Crystal record: Au2ZnSiS4 (I-4)

This crystal was built from Cu2ZnSnS4 (I-4) by replacing Sn by Si, then replacing Cu by Au.

Method
PBEsol: plane-wave DFT (VASP), gave the structure
HSE06: hybrid DFT (Quantum ESPRESSO), at the PBEsol geometry
PET-MAD-S 1.6: machine-learned potential, relaxed for itself

Computing times, on virtual CPUs of a shared Intel Xeon server
Method | k-points | One run
PBEsol (VASP) | 6×6×6 | not given
r2SCAN (GPAW) | 6×6×6 | 6 min on 6 CPUs
mTASK (VASP) | 6×6×6 | not given
DD-RSH-CAM (VASP) | 4×4×4 | not given
HSE06 (Quantum ESPRESSO) | 4×4×4 | not given
PET-MAD-S 1.6 | n/a | under 1 s on 1 CPU
One run is the wall time to compute the 8-atom cell from scratch, at fixed geometry with those k-points, plus any analysis of its bands, orbitals and charges, which differs between methods. One run of DD-RSH-CAM (VASP) leaves out the run for its permittivity.

A machine-learned potential finds that this structure, once disturbed, distorts and gains at least 70 meV per atom. The formation energy's elemental references include the S8 molecule.

Structure
The crystal is tetragonal (I-4). Its primitive cell in extended XYZ format, in Å:
8
Lattice="-2.7611 2.7611 5.2235 2.7611 -2.7611 5.2235 2.7611 2.7611 -5.2235" pbc="T T T"
S 3.944 1.3 -1.369
S 1.3 1.578 1.369
S -1.183 1.461 3.855
S 1.461 1.183 6.592
Au 0 0 0
Au 2.761 0 2.612
Zn 0 0 5.224
Si 0 2.761 2.612

Properties
Property | PBEsol | HSE06 | PET-MAD-S 1.6
Band gap (eV) | 0.61 | 1.63 | n/a
Formation energy (eV/atom) | −0.356 | n/a | −0.433
Volume per atom (Å³) | 19.91 | n/a | 20.34
Harmonic-mean electron mass (m_e) | 0.115 | n/a | n/a
Highest TO phonon at Γ (cm⁻¹) | 468 | n/a | 470

In PBEsol the valence edge is mainly Au d and S p; the conduction edge is mainly S s and Au s. mTASK in the program VASP disagrees on the harmonic-mean electron mass, giving 0.212 m_e.

Stability
At 0 K, PBEsol finds it unstable, with imaginary vibration at the zone centre (down to 26i cm⁻¹).